Relaxed structures: Pb2ZrTiO6

In Pb2ZrTiO6, every Zr atom was replaced by Sn or Hf. Each began in the structure of Pb2ZrTiO6, and the atoms and the lattice relaxed within its symmetry.

Pb2ZrTiO6 (Fm-3m), unstable to distortion according to a learned potential, relaxed in PBE (GPAW):
{"group": "Fm-3m", "cell": {"a": 8.138}, "sites": [["O", "24e", 0, 0, 0.243], ["Pb", "8c", 0.25, 0.25, 0.25], ["Ti", "4a", 0, 0, 0], ["Zr", "4b", 0, 0, 0.5]]}

Pb2ZrTiO6 (Fm-3m), unstable to distortion according to a learned potential, relaxed in r2SCAN (VASP):
{"group": "Fm-3m", "cell": {"a": 8.073}, "sites": [["O", "24e", 0, 0, 0.2425], ["Pb", "8c", 0.25, 0.25, 0.25], ["Ti", "4a", 0, 0, 0], ["Zr", "4b", 0, 0, 0.5]]}

Pb2SnTiO6 (Fm-3m), unstable to distortion according to a learned potential, relaxed in PBE (GPAW):
{"group": "Fm-3m", "cell": {"a": 8.084}, "sites": [["O", "24e", 0, 0, 0.2444], ["Pb", "8c", 0.25, 0.25, 0.25], ["Sn", "4b", 0, 0, 0.5], ["Ti", "4a", 0, 0, 0]]}

Pb2SnTiO6 (Fm-3m), unstable to distortion according to a learned potential, relaxed in PBE+U (VASP):
{"group": "Fm-3m", "cell": {"a": 8.114}, "sites": [["O", "24e", 0, 0, 0.2447], ["Pb", "8c", 0.25, 0.25, 0.25], ["Sn", "4b", 0, 0, 0.5], ["Ti", "4a", 0, 0, 0]]}

Pb2SnTiO6 (Fm-3m), unstable to distortion according to a learned potential, relaxed in r2SCAN (VASP):
{"group": "Fm-3m", "cell": {"a": 7.996}, "sites": [["O", "24e", 0, 0, 0.2446], ["Pb", "8c", 0.25, 0.25, 0.25], ["Sn", "4b", 0, 0, 0.5], ["Ti", "4a", 0, 0, 0]]}

Pb2HfTiO6 (Fm-3m), unstable to distortion according to a learned potential, relaxed in PBE (GPAW) (doubtful):
{"group": "Fm-3m", "cell": {"a": 8.131}, "sites": [["Hf", "4b", 0, 0, 0.5], ["O", "24e", 0, 0, 0.2432], ["Pb", "8c", 0.25, 0.25, 0.25], ["Ti", "4a", 0, 0, 0]]}

Pb2HfTiO6 (Fm-3m), unstable to distortion according to a learned potential, relaxed in PBE+U (VASP):
{"group": "Fm-3m", "cell": {"a": 8.134}, "sites": [["Hf", "4b", 0, 0, 0.5], ["O", "24e", 0, 0, 0.2445], ["Pb", "8c", 0.25, 0.25, 0.25], ["Ti", "4a", 0, 0, 0]]}

Pb2HfTiO6 (Fm-3m), unstable to distortion according to a learned potential, relaxed in r2SCAN (VASP):
{"group": "Fm-3m", "cell": {"a": 8.032}, "sites": [["Hf", "4b", 0, 0, 0.5], ["O", "24e", 0, 0, 0.2439], ["Pb", "8c", 0.25, 0.25, 0.25], ["Ti", "4a", 0, 0, 0]]}
